Relaxed structures: AgCu4Al3

In AgCu4Al3, every Ag atom was replaced by Ru, Rh or Ir. Each began in the structure of AgCu4Al3, and the atoms and the lattice relaxed within its symmetry.

AgCu4Al3 (P3m1), relaxed in r2SCAN (our DFT code):
{"group": "P3m1", "cell": {"a": 2.745, "c": 16.861}, "sites": [["Ag", "1a", 0, 0, 0.3632], ["Al", "1a", 0, 0, 0.8829], ["Al", "1b", "1/3", "2/3", 0.502], ["Al", "1c", "2/3", "1/3", 0.6404], ["Cu", "1b", "1/3", "2/3", 0.0004], ["Cu", "1b", "1/3", "2/3", 0.2318], ["Cu", "1b", "1/3", "2/3", 0.762], ["Cu", "1c", "2/3", "1/3", 0.1172]]}

AgCu4Al3 (P3m1), relaxed in PBEsol (our DFT code):
{"group": "P3m1", "cell": {"a": 2.736, "c": 16.843}, "sites": [["Ag", "1a", 0, 0, 0.3618], ["Al", "1a", 0, 0, 0.8839], ["Al", "1b", "1/3", "2/3", 0.4996], ["Al", "1c", "2/3", "1/3", 0.641], ["Cu", "1b", "1/3", "2/3", 0.0012], ["Cu", "1b", "1/3", "2/3", 0.2317], ["Cu", "1b", "1/3", "2/3", 0.7631], ["Cu", "1c", "2/3", "1/3", 0.1176]]}

AgCu4Al3 (P3m1), relaxed in OFR2 (VASP):
{"group": "P3m1", "cell": {"a": 2.735, "c": 16.802}, "sites": [["Ag", "1a", 0, 0, 0.3628], ["Al", "1a", 0, 0, 0.8832], ["Al", "1b", "1/3", "2/3", 0.5011], ["Al", "1c", "2/3", "1/3", 0.6404], ["Cu", "1b", "1/3", "2/3", 0.0008], ["Cu", "1b", "1/3", "2/3", 0.232], ["Cu", "1b", "1/3", "2/3", 0.7622], ["Cu", "1c", "2/3", "1/3", 0.1175]]}

RuCu4Al3 (P3m1), relaxed in PBEsol (our DFT code):
{"group": "P3m1", "cell": {"a": 2.721, "c": 16.36}, "sites": [["Al", "1a", 0, 0, 0.8816], ["Al", "1b", "1/3", "2/3", 0.4906], ["Al", "1c", "2/3", "1/3", 0.6325], ["Cu", "1b", "1/3", "2/3", 0.0028], ["Cu", "1b", "1/3", "2/3", 0.2422], ["Cu", "1b", "1/3", "2/3", 0.7569], ["Cu", "1c", "2/3", "1/3", 0.1234], ["Ru", "1a", 0, 0, 0.3699]]}

RuCu4Al3 (P3m1), relaxed in OFR2 (VASP):
{"group": "P3m1", "cell": {"a": 2.719, "c": 16.354}, "sites": [["Al", "1a", 0, 0, 0.8812], ["Al", "1b", "1/3", "2/3", 0.4913], ["Al", "1c", "2/3", "1/3", 0.6324], ["Cu", "1b", "1/3", "2/3", 0.0026], ["Cu", "1b", "1/3", "2/3", 0.2422], ["Cu", "1b", "1/3", "2/3", 0.7566], ["Cu", "1c", "2/3", "1/3", 0.1233], ["Ru", "1a", 0, 0, 0.3703]]}

RhCu4Al3 (P3m1), relaxed in PBEsol (our DFT code):
{"group": "P3m1", "cell": {"a": 2.726, "c": 16.327}, "sites": [["Al", "1a", 0, 0, 0.8817], ["Al", "1b", "1/3", "2/3", 0.4893], ["Al", "1c", "2/3", "1/3", 0.6315], ["Cu", "1b", "1/3", "2/3", 0.0032], ["Cu", "1b", "1/3", "2/3", 0.2421], ["Cu", "1b", "1/3", "2/3", 0.7567], ["Cu", "1c", "2/3", "1/3", 0.1238], ["Rh", "1a", 0, 0, 0.3716]]}

RhCu4Al3 (P3m1), relaxed in OFR2 (VASP):
{"group": "P3m1", "cell": {"a": 2.724, "c": 16.309}, "sites": [["Al", "1a", 0, 0, 0.8813], ["Al", "1b", "1/3", "2/3", 0.4902], ["Al", "1c", "2/3", "1/3", 0.6313], ["Cu", "1b", "1/3", "2/3", 0.003], ["Cu", "1b", "1/3", "2/3", 0.2421], ["Cu", "1b", "1/3", "2/3", 0.7563], ["Cu", "1c", "2/3", "1/3", 0.1238], ["Rh", "1a", 0, 0, 0.372]]}

IrCu4Al3 (P3m1), relaxed in PBEsol (our DFT code):
{"group": "P3m1", "cell": {"a": 2.735, "c": 16.332}, "sites": [["Al", "1a", 0, 0, 0.8816], ["Al", "1b", "1/3", "2/3", 0.491], ["Al", "1c", "2/3", "1/3", 0.6321], ["Cu", "1b", "1/3", "2/3", 0.0028], ["Cu", "1b", "1/3", "2/3", 0.241], ["Cu", "1b", "1/3", "2/3", 0.7569], ["Cu", "1c", "2/3", "1/3", 0.1232], ["Ir", "1a", 0, 0, 0.3714]]}

IrCu4Al3 (P3m1), relaxed in OFR2 (VASP):
{"group": "P3m1", "cell": {"a": 2.736, "c": 16.307}, "sites": [["Al", "1a", 0, 0, 0.8813], ["Al", "1b", "1/3", "2/3", 0.4917], ["Al", "1c", "2/3", "1/3", 0.6319], ["Cu", "1b", "1/3", "2/3", 0.0026], ["Cu", "1b", "1/3", "2/3", 0.241], ["Cu", "1b", "1/3", "2/3", 0.7566], ["Cu", "1c", "2/3", "1/3", 0.1231], ["Ir", "1a", 0, 0, 0.3719]]}
